TaNbCo4Mo2 (P-4m2)

TaNbCo4Mo2 was derived from TaNbW4Mo2 (P-4m2) by replacing W by Co.

How was it computed?
The geometry is from r2SCAN (VASP, 450 eV cutoff) under symmetry constraints. Values from PBEsol (Quantum ESPRESSO) and the machine-learned potential PET-OMat-S follow a separate relaxation.

Computing times, on virtual CPUs of a shared AMD EPYC server
Method | k-points | One run
r2SCAN (VASP) | 9×9×6 | not given
r2SCAN (GPAW) | 9×9×6 | 3.9 min on 8 CPUs
PBEsol (Quantum ESPRESSO) | 9×9×6 | not given
OFR2 (VASP) | 9×9×6 | not given
PET-OMat-S | n/a | under 1 s on 1 CPU
One run is the wall time to compute the 8-atom cell from scratch, at fixed geometry with those k-points, plus any analysis of its bands, orbitals and charges, which differs between methods.

The properties listed below are for a state with no moment on Co. The density of states is a broadened average over interpolated bands, and can be 20% or more from the value at the Fermi level itself. A review of the runs doubts the formation energy and density of states from r2SCAN (VASP), as a missing or small moment may come from starting with too little spin, or none.

Where are the atoms?
The crystal is tetragonal (P-4m2). Its primitive cell in fractional coordinates:
a, b, c = 4.229, 4.229, 5.969 Å; α, β, γ = 90°, 90°, 90°
Nb 0.5 0.5 0.5
Mo 0 0.5 0.7471
Mo 0.5 0 0.2529
Ta 0 0 0
Co 0.5 0.5 0
Co 0 0 0.5
Co 0 0.5 0.2485
Co 0.5 0 0.7515

What is known of its stability?
At 0 K, PET-OMat-S finds no imaginary vibration in a supercell of 64 atoms. In r2SCAN it is unstable against its elements.

What does the calculation predict?
Property | r2SCAN | PBEsol | PET-OMat-S
Formation energy (eV/atom) | 0.295 | 0.156 | 0.168
Volume per atom (Å³) | 13.34 | 13.09 | 13.68
Bulk modulus (GPa) | n/a | n/a | 195
Density of states at E_F (states/eV per atom) | 1.28 | 1.30 | n/a

It has no band gap in r2SCAN, and the states at the Fermi level are mainly Co d and Mo d.